Crystal record: Eu2Pd2In (C2/c)

The starting structure is Materials Project mp-1095160.

VASP relaxed the atoms and the lattice in PBE+U, with PBE PAW potentials (Pd, In_d, Eu), a 520 eV cutoff, Gaussian smearing of 0.1 eV, U = 6 eV on Eu f and 5×5×3 k-points along the computed cell's own vectors. The spins are collinear and spin–orbit coupling is left out, so no moment has an orbital part. An atom's moment is the part within a sphere round it, so the atoms' moments needn't add up to the cell's. In a test, a search of spin orders like the one below ended with antiparallel spins for three in four known antiferromagnets, and with parallel ones for seven in eight ferromagnets.

Computing times, on virtual CPUs of a shared Intel Xeon server
Method | k-points | Work | Runs | Total CPU time
PBE+U (VASP) | 5×5×3 | 1 cell of 10 atoms, relaxed | 6 | 80 h
A total includes any relaxation, mostly from another method's geometry, and further runs for band edges, spin states, other properties or references, whose cells and meshes can differ.

The PBE+U formation energy is against the pure elements, each relaxed by the same method, and has no fitted corrections. In a test on known compounds, such values lay typically 0.05 eV per atom from measured enthalpies, and over 0.18 in one case of ten. It doesn't show whether the crystal is stable against other compounds.

The crystal is monoclinic (C2/c). Its 10-atom cell in extended XYZ format, in Å:
10
Lattice="5.2187 -3.0089 0.0251 5.2187 3.0089 0.0251 -2.0983 0 8.1271" pbc="T T T"
Pd 6.623 -2.19 0.058
Pd 2.765 -2.19 4.056
Pd 1.716 2.19 8.119
Pd 5.574 2.19 4.121
In 4.694 -2.161 2.057
In 3.645 2.161 6.12
Eu 2.935 0.853 2.882
Eu 6.454 0.853 1.231
Eu 5.404 -0.853 5.295
Eu 1.886 -0.853 6.946

Spin moments in μB, in the same order of atoms:
PBE+U: −0.03 −0.03 −0.03 −0.03 0.00 0.00 6.75 6.75 6.75 6.75

Net spin moment of the 10-atom cell: PBE+U gives 28.59 μB
Formation energy: PBE+U gives −0.679 eV/atom
Volume: PBE+U gives 25.56 Å³ per atom

In PBE+U the state given has parallel spins, and no gap or one of under 0.1 eV. Its spins started with sizes of 7 μB on Eu. The crystal was first relaxed from a start with parallel spins, and one other pattern of signs was then tried at that geometry. The first state is the one given. The other had antiparallel spins that cancel, and lay 9 meV per atom of Eu above it. So small a difference leaves the true order open. The relaxation kept the symmetry of the atoms and their starting spins. Any distortions of under 0.02 Å were then averaged out.